Relaxed structures: C10H8Cl2F2N2Pt

Hydrostatic pressure was applied to C10H8Cl2F2N2Pt. The atoms and the lattice relaxed at each pressure.

C10H8Cl2F2N2Pt (P-1), relaxed in r2SCAN+D3(BJ):
{"group": "P-1", "cell": {"a": 6.808, "b": 7.004, "c": 7.534, "alpha": 63.95, "beta": 63.68, "gamma": 80.97}, "sites": [["C", "2i", 0.1221, 0.446, 0.6878], ["C", "2i", 0.2262, 0.616, 0.4898], ["C", "2i", 0.2926, 0.2051, 0.5368], ["C", "2i", 0.3719, 0.5808, 0.3087], ["C", "2i", 0.404, 0.3711, 0.3384], ["Cl", "2i", 0.1293, 0.1352, 0.1595], ["F", "2i", 0.4519, 0.6772, 0.8256], ["H", "2i", 0.0101, 0.4689, 0.8318], ["H", "2i", 0.1898, 0.776, 0.4776], ["H", "2i", 0.3112, 0.0412, 0.5595], ["H", "2i", 0.459, 0.7093, 0.1516], ["N", "2i", 0.1546, 0.2438, 0.71], ["Pt", "1a", 0, 0, 0]]}

C10H8Cl2F2N2Pt (P-1), relaxed in rVV10:
{"group": "P-1", "cell": {"a": 6.823, "b": 6.996, "c": 7.586, "alpha": 64.0, "beta": 63.33, "gamma": 80.46}, "sites": [["C", "2i", 0.1244, 0.4498, 0.6841], ["C", "2i", 0.2293, 0.6194, 0.4853], ["C", "2i", 0.2949, 0.2042, 0.5337], ["C", "2i", 0.3754, 0.5818, 0.3043], ["C", "2i", 0.407, 0.3701, 0.335], ["Cl", "2i", 0.1325, 0.1376, 0.1593], ["F", "2i", 0.4468, 0.6812, 0.8304], ["H", "2i", 0.0123, 0.4752, 0.8278], ["H", "2i", 0.1929, 0.7813, 0.4721], ["H", "2i", 0.3132, 0.0389, 0.5566], ["H", "2i", 0.4632, 0.7101, 0.1468], ["N", "2i", 0.1563, 0.2451, 0.7073], ["Pt", "1a", 0, 0, 0]]}

C10H8Cl2F2N2Pt (P-1), relaxed in r2SCAN+D3(BJ)-ATM+SOC:
{"group": "P-1", "cell": {"a": 6.847, "b": 7.036, "c": 7.561, "alpha": 63.88, "beta": 63.57, "gamma": 81.04}, "sites": [["C", "2i", 0.1216, 0.4451, 0.6886], ["C", "2i", 0.2254, 0.6149, 0.4909], ["C", "2i", 0.2918, 0.206, 0.5375], ["C", "2i", 0.3708, 0.5806, 0.31], ["C", "2i", 0.4028, 0.3718, 0.3394], ["Cl", "2i", 0.1279, 0.1346, 0.1594], ["F", "2i", 0.4538, 0.6756, 0.8245], ["H", "2i", 0.0097, 0.4673, 0.8324], ["H", "2i", 0.1891, 0.7741, 0.479], ["H", "2i", 0.3106, 0.0428, 0.56], ["H", "2i", 0.4576, 0.7089, 0.1532], ["N", "2i", 0.154, 0.2439, 0.7106], ["Pt", "1a", 0, 0, 0]]}

C10H8Cl2F2N2Pt (P-1), relaxed in HSE06+D3(BJ):
{"group": "P-1", "cell": {"a": 6.926, "b": 6.975, "c": 7.592, "alpha": 107.23, "beta": 116.66, "gamma": 99.3}, "sites": [["C", "2i", 0.1698, 0.2052, 0.4615], ["C", "2i", 0.1915, 0.4476, 0.3136], ["C", "2i", 0.2567, 0.3703, 0.6603], ["C", "2i", 0.2852, 0.6175, 0.5115], ["C", "2i", 0.3189, 0.5809, 0.6908], ["Cl", "2i", 0.2825, 0.8646, 0.1535], ["F", "2i", 0.2773, 0.3209, 0.8224], ["H", "2i", 0.1275, 0.0403, 0.4378], ["H", "2i", 0.1606, 0.4722, 0.1708], ["H", "2i", 0.335, 0.7786, 0.5249], ["H", "2i", 0.3885, 0.7095, 0.848], ["N", "2i", 0.1357, 0.2449, 0.29], ["Pt", "1a", 0, 0, 0]]}

C10H8Cl2F2N2Pt (P-1), at 0.5 GPa, relaxed in r2SCAN+D3(BJ):
{"group": "P-1", "cell": {"a": 6.653, "b": 6.971, "c": 7.441, "alpha": 64.46, "beta": 63.48, "gamma": 80.43}, "sites": [["C", "2i", 0.1186, 0.4459, 0.6934], ["C", "2i", 0.2223, 0.6165, 0.4958], ["C", "2i", 0.2945, 0.2068, 0.5332], ["C", "2i", 0.3708, 0.5827, 0.3103], ["C", "2i", 0.4063, 0.3735, 0.3353], ["Cl", "2i", 0.1375, 0.1298, 0.1617], ["F", "2i", 0.4453, 0.6737, 0.8327], ["H", "2i", 0.0043, 0.4677, 0.8407], ["H", "2i", 0.1833, 0.776, 0.4876], ["H", "2i", 0.3146, 0.0434, 0.552], ["H", "2i", 0.4575, 0.712, 0.1536], ["N", "2i", 0.1538, 0.2444, 0.7107], ["Pt", "1a", 0, 0, 0]]}

C10H8Cl2F2N2Pt (P-1), at 0.5 GPa, relaxed in rVV10:
{"group": "P-1", "cell": {"a": 6.678, "b": 6.975, "c": 7.458, "alpha": 106.17, "beta": 116.14, "gamma": 100.11}, "sites": [["C", "2i", 0.1731, 0.2056, 0.4698], ["C", "2i", 0.1898, 0.4495, 0.3113], ["C", "2i", 0.2588, 0.372, 0.6681], ["C", "2i", 0.2835, 0.6196, 0.5099], ["C", "2i", 0.3199, 0.5833, 0.6948], ["Cl", "2i", 0.3002, 0.867, 0.1615], ["F", "2i", 0.2778, 0.3217, 0.8371], ["H", "2i", 0.1342, 0.0409, 0.4502], ["H", "2i", 0.1573, 0.4739, 0.1647], ["H", "2i", 0.3318, 0.7811, 0.5196], ["H", "2i", 0.3897, 0.7122, 0.8521], ["N", "2i", 0.1364, 0.2455, 0.2923], ["Pt", "1a", 0, 0, 0]]}

C10H8Cl2F2N2Pt (P-1), at 0.5 GPa, relaxed in r2SCAN+D3(BJ)-ATM+SOC:
{"group": "P-1", "cell": {"a": 6.688, "b": 6.991, "c": 7.468, "alpha": 64.38, "beta": 63.41, "gamma": 80.54}, "sites": [["C", "2i", 0.1187, 0.4455, 0.6932], ["C", "2i", 0.2222, 0.6159, 0.4959], ["C", "2i", 0.2938, 0.2072, 0.5338], ["C", "2i", 0.3703, 0.5825, 0.3109], ["C", "2i", 0.4054, 0.3738, 0.3362], ["Cl", "2i", 0.136, 0.1303, 0.1612], ["F", "2i", 0.447, 0.673, 0.8314], ["H", "2i", 0.0046, 0.467, 0.8402], ["H", "2i", 0.1835, 0.7751, 0.4874], ["H", "2i", 0.3139, 0.0442, 0.5529], ["H", "2i", 0.4569, 0.7117, 0.1543], ["N", "2i", 0.1536, 0.2444, 0.7109], ["Pt", "1a", 0, 0, 0]]}

C10H8Cl2F2N2Pt (P-1), at 0.5 GPa, relaxed in HSE06+D3(BJ):
{"group": "P-1", "cell": {"a": 6.75, "b": 6.938, "c": 7.446, "alpha": 106.47, "beta": 116.22, "gamma": 99.7}, "sites": [["C", "2i", 0.1714, 0.2069, 0.4653], ["C", "2i", 0.1896, 0.4475, 0.3083], ["C", "2i", 0.2573, 0.3726, 0.6636], ["C", "2i", 0.283, 0.618, 0.5058], ["C", "2i", 0.3181, 0.5827, 0.6895], ["Cl", "2i", 0.2936, 0.8696, 0.1569], ["F", "2i", 0.2777, 0.3243, 0.8298], ["H", "2i", 0.1315, 0.0424, 0.4455], ["H", "2i", 0.1578, 0.4711, 0.1622], ["H", "2i", 0.3316, 0.7787, 0.5153], ["H", "2i", 0.3877, 0.7121, 0.8464], ["N", "2i", 0.1358, 0.2454, 0.2895], ["Pt", "1a", 0, 0, 0]]}

C10H8Cl2F2N2Pt (P-1), at 1 GPa, relaxed in r2SCAN+D3(BJ):
{"group": "P-1", "cell": {"a": 6.542, "b": 6.935, "c": 7.332, "alpha": 105.77, "beta": 116.19, "gamma": 99.84}, "sites": [["C", "2i", 0.1738, 0.2079, 0.4697], ["C", "2i", 0.1864, 0.4458, 0.302], ["C", "2i", 0.2588, 0.3751, 0.6669], ["C", "2i", 0.2801, 0.6169, 0.4991], ["C", "2i", 0.3182, 0.5841, 0.688], ["Cl", "2i", 0.3084, 0.8744, 0.1625], ["F", "2i", 0.278, 0.3289, 0.8382], ["H", "2i", 0.137, 0.0448, 0.4541], ["H", "2i", 0.1527, 0.4668, 0.152], ["H", "2i", 0.3263, 0.7761, 0.5041], ["H", "2i", 0.388, 0.714, 0.8443], ["N", "2i", 0.1355, 0.2447, 0.2887], ["Pt", "1a", 0, 0, 0]]}

C10H8Cl2F2N2Pt (P-1), at 1 GPa, relaxed in rVV10:
{"group": "P-1", "cell": {"a": 6.583, "b": 6.94, "c": 7.29, "alpha": 104.95, "beta": 115.75, "gamma": 100.31}, "sites": [["C", "2i", 0.1754, 0.2085, 0.4735], ["C", "2i", 0.1867, 0.448, 0.301], ["C", "2i", 0.2591, 0.3754, 0.6699], ["C", "2i", 0.2792, 0.6186, 0.4976], ["C", "2i", 0.3174, 0.5848, 0.6886], ["Cl", "2i", 0.3163, 0.8774, 0.1614], ["F", "2i", 0.2789, 0.3277, 0.8453], ["H", "2i", 0.1402, 0.0453, 0.4606], ["H", "2i", 0.1536, 0.4704, 0.1497], ["H", "2i", 0.325, 0.7783, 0.5007], ["H", "2i", 0.3863, 0.7145, 0.8446], ["N", "2i", 0.1366, 0.2459, 0.2899], ["Pt", "1a", 0, 0, 0]]}

C10H8Cl2F2N2Pt (P-1), at 1 GPa, relaxed in r2SCAN+D3(BJ)-ATM+SOC:
{"group": "P-1", "cell": {"a": 6.572, "b": 6.953, "c": 7.362, "alpha": 105.97, "beta": 116.26, "gamma": 99.74}, "sites": [["C", "2i", 0.1736, 0.2081, 0.4689], ["C", "2i", 0.1866, 0.4456, 0.3028], ["C", "2i", 0.2588, 0.3753, 0.6662], ["C", "2i", 0.2803, 0.6166, 0.4998], ["C", "2i", 0.3184, 0.5839, 0.6879], ["Cl", "2i", 0.3059, 0.8735, 0.1624], ["F", "2i", 0.2783, 0.3291, 0.8367], ["H", "2i", 0.1363, 0.0452, 0.4527], ["H", "2i", 0.1531, 0.4665, 0.1534], ["H", "2i", 0.3266, 0.7756, 0.5053], ["H", "2i", 0.3882, 0.7137, 0.8443], ["N", "2i", 0.1355, 0.2447, 0.2887], ["Pt", "1a", 0, 0, 0]]}

C10H8Cl2F2N2Pt (P-1), at 1 GPa, relaxed in HSE06+D3(BJ):
{"group": "P-1", "cell": {"a": 6.623, "b": 6.899, "c": 7.328, "alpha": 105.78, "beta": 116.03, "gamma": 99.76}, "sites": [["C", "2i", 0.1728, 0.2084, 0.4685], ["C", "2i", 0.188, 0.4471, 0.3029], ["C", "2i", 0.2577, 0.3749, 0.6661], ["C", "2i", 0.2811, 0.6183, 0.4997], ["C", "2i", 0.3175, 0.5844, 0.6874], ["Cl", "2i", 0.3043, 0.8742, 0.1588], ["F", "2i", 0.2777, 0.328, 0.836], ["H", "2i", 0.135, 0.0445, 0.4525], ["H", "2i", 0.1557, 0.4696, 0.1538], ["H", "2i", 0.3284, 0.7784, 0.5054], ["H", "2i", 0.3869, 0.7146, 0.8439], ["N", "2i", 0.1358, 0.2458, 0.2888], ["Pt", "1a", 0, 0, 0]]}

C10H8Cl2F2N2Pt (P-1), at 1.5 GPa, relaxed in r2SCAN+D3(BJ):
{"group": "P-1", "cell": {"a": 6.456, "b": 6.9, "c": 7.264, "alpha": 105.4, "beta": 115.99, "gamma": 100.04}, "sites": [["C", "2i", 0.1745, 0.2081, 0.4715], ["C", "2i", 0.1855, 0.4464, 0.3001], ["C", "2i", 0.2589, 0.3758, 0.6686], ["C", "2i", 0.2793, 0.6179, 0.4971], ["C", "2i", 0.3181, 0.5852, 0.6879], ["Cl", "2i", 0.3142, 0.8764, 0.1632], ["F", "2i", 0.2774, 0.3296, 0.8416], ["H", "2i", 0.1389, 0.0448, 0.4574], ["H", "2i", 0.1515, 0.4673, 0.1486], ["H", "2i", 0.3251, 0.7775, 0.5006], ["H", "2i", 0.3879, 0.7157, 0.8442], ["N", "2i", 0.1355, 0.2449, 0.2887], ["Pt", "1a", 0, 0, 0]]}

C10H8Cl2F2N2Pt (P-1), at 1.5 GPa, relaxed in rVV10:
{"group": "P-1", "cell": {"a": 6.505, "b": 6.905, "c": 7.213, "alpha": 104.41, "beta": 115.66, "gamma": 100.4}, "sites": [["C", "2i", 0.1763, 0.2093, 0.4754], ["C", "2i", 0.1855, 0.4482, 0.2971], ["C", "2i", 0.2591, 0.3767, 0.6711], ["C", "2i", 0.2777, 0.6191, 0.4932], ["C", "2i", 0.3166, 0.586, 0.6868], ["Cl", "2i", 0.3245, 0.8813, 0.1618], ["F", "2i", 0.2784, 0.3297, 0.8489], ["H", "2i", 0.1426, 0.0462, 0.465], ["H", "2i", 0.1522, 0.4701, 0.1439], ["H", "2i", 0.3228, 0.7788, 0.4938], ["H", "2i", 0.3855, 0.7163, 0.8423], ["N", "2i", 0.1367, 0.2462, 0.2892], ["Pt", "1a", 0, 0, 0]]}

C10H8Cl2F2N2Pt (P-1), at 1.5 GPa, relaxed in r2SCAN+D3(BJ)-ATM+SOC:
{"group": "P-1", "cell": {"a": 6.481, "b": 6.918, "c": 7.287, "alpha": 105.58, "beta": 116.0, "gamma": 99.98}, "sites": [["C", "2i", 0.1744, 0.2084, 0.4709], ["C", "2i", 0.1858, 0.4462, 0.3007], ["C", "2i", 0.259, 0.3759, 0.6681], ["C", "2i", 0.2795, 0.6176, 0.4977], ["C", "2i", 0.3182, 0.5849, 0.6879], ["Cl", "2i", 0.3119, 0.8757, 0.1632], ["F", "2i", 0.2778, 0.3299, 0.8405], ["H", "2i", 0.1384, 0.0452, 0.4563], ["H", "2i", 0.1519, 0.467, 0.1497], ["H", "2i", 0.3254, 0.7769, 0.5017], ["H", "2i", 0.388, 0.7153, 0.8442], ["N", "2i", 0.1355, 0.2449, 0.2887], ["Pt", "1a", 0, 0, 0]]}

C10H8Cl2F2N2Pt (P-1), at 1.5 GPa, relaxed in HSE06+D3(BJ):
{"group": "P-1", "cell": {"a": 6.525, "b": 6.867, "c": 7.246, "alpha": 105.32, "beta": 115.73, "gamma": 100.04}, "sites": [["C", "2i", 0.1738, 0.2087, 0.4705], ["C", "2i", 0.1868, 0.4474, 0.3002], ["C", "2i", 0.258, 0.3755, 0.6679], ["C", "2i", 0.2799, 0.6189, 0.4969], ["C", "2i", 0.3171, 0.5852, 0.6869], ["Cl", "2i", 0.311, 0.8772, 0.1597], ["F", "2i", 0.2776, 0.3287, 0.84], ["H", "2i", 0.1374, 0.0447, 0.4564], ["H", "2i", 0.154, 0.4698, 0.1493], ["H", "2i", 0.3267, 0.7792, 0.5007], ["H", "2i", 0.3865, 0.7158, 0.8433], ["N", "2i", 0.1358, 0.2459, 0.2885], ["Pt", "1a", 0, 0, 0]]}
